Relaxed structures: SnS2

Hydrostatic pressure was applied to SnS2. The atoms and the lattice relaxed at each pressure.

SnS2 (P63mc), at 1.5 GPa, relaxed in r2SCAN+D3(BJ) (VASP):
{"group": "P6_3mc", "cell": {"a": 3.639, "c": 11.499}, "sites": [["S", "2a", 0, 0, 0.1271], ["S", "2b", "1/3", "2/3", 0.3729], ["Sn", "2b", "1/3", "2/3", 0.9999]]}

SnS2 (P63mc), at 1.5 GPa, relaxed in rev-vdW-DF2 (Quantum ESPRESSO):
{"group": "P6_3mc", "cell": {"a": 3.668, "c": 11.381}, "sites": [["S", "2a", 0, 0, 0.1305], ["S", "2b", "1/3", "2/3", 0.3696], ["Sn", "2b", "1/3", "2/3", 0.9998]]}

SnS2 (P63mc), at 1.5 GPa, relaxed in LDA (GPAW):
{"group": "P6_3mc", "cell": {"a": 3.608, "c": 11.071}, "sites": [["S", "2a", 0, 0, 0.1326], ["S", "2b", "1/3", "2/3", 0.3676], ["Sn", "2b", "1/3", "2/3", 0.9998]]}

SnS2 (P63mc), at 1.5 GPa, relaxed in r2SCAN+rVV10 (VASP):
{"group": "P6_3mc", "cell": {"a": 3.642, "c": 11.519}, "sites": [["S", "2a", 0, 0, 0.1272], ["S", "2b", "1/3", "2/3", 0.3729], ["Sn", "2b", "1/3", "2/3", 0.9999]]}

SnS2 (P63mc), at 3 GPa, relaxed in r2SCAN+D3(BJ) (VASP):
{"group": "P6_3mc", "cell": {"a": 3.62, "c": 11.252}, "sites": [["S", "2a", 0, 0, 0.1299], ["S", "2b", "1/3", "2/3", 0.3702], ["Sn", "2b", "1/3", "2/3", 0.9999]]}

SnS2 (P63mc), at 3 GPa, relaxed in rev-vdW-DF2 (Quantum ESPRESSO):
{"group": "P6_3mc", "cell": {"a": 3.649, "c": 11.132}, "sites": [["S", "2a", 0, 0, 0.1335], ["S", "2b", "1/3", "2/3", 0.3668], ["Sn", "2b", "1/3", "2/3", 0.9998]]}

SnS2 (P63mc), at 3 GPa, relaxed in LDA (GPAW):
{"group": "P6_3mc", "cell": {"a": 3.591, "c": 10.857}, "sites": [["S", "2a", 0, 0, 0.1353], ["S", "2b", "1/3", "2/3", 0.3649], ["Sn", "2b", "1/3", "2/3", 0.9997]]}

SnS2 (P63mc), at 3 GPa, relaxed in r2SCAN+rVV10 (VASP):
{"group": "P6_3mc", "cell": {"a": 3.624, "c": 11.261}, "sites": [["S", "2a", 0, 0, 0.13], ["S", "2b", "1/3", "2/3", 0.3701], ["Sn", "2b", "1/3", "2/3", 0.9999]]}

SnS2 (P63mc), at 4.5 GPa, relaxed in r2SCAN+D3(BJ) (VASP):
{"group": "P6_3mc", "cell": {"a": 3.604, "c": 11.066}, "sites": [["S", "2a", 0, 0, 0.1321], ["S", "2b", "1/3", "2/3", 0.3681], ["Sn", "2b", "1/3", "2/3", 0.9998]]}

SnS2 (P63mc), at 4.5 GPa, relaxed in rev-vdW-DF2 (Quantum ESPRESSO):
{"group": "P6_3mc", "cell": {"a": 3.631, "c": 10.951}, "sites": [["S", "2a", 0, 0, 0.1357], ["S", "2b", "1/3", "2/3", 0.3646], ["Sn", "2b", "1/3", "2/3", 0.9997]]}

SnS2 (P63mc), at 4.5 GPa, relaxed in LDA (GPAW):
{"group": "P6_3mc", "cell": {"a": 3.575, "c": 10.7}, "sites": [["S", "2a", 0, 0, 0.1374], ["S", "2b", "1/3", "2/3", 0.3629], ["Sn", "2b", "1/3", "2/3", 0.9996]]}

SnS2 (P63mc), at 4.5 GPa, relaxed in r2SCAN+rVV10 (VASP):
{"group": "P6_3mc", "cell": {"a": 3.608, "c": 11.079}, "sites": [["S", "2a", 0, 0, 0.1322], ["S", "2b", "1/3", "2/3", 0.368], ["Sn", "2b", "1/3", "2/3", 0.9998]]}
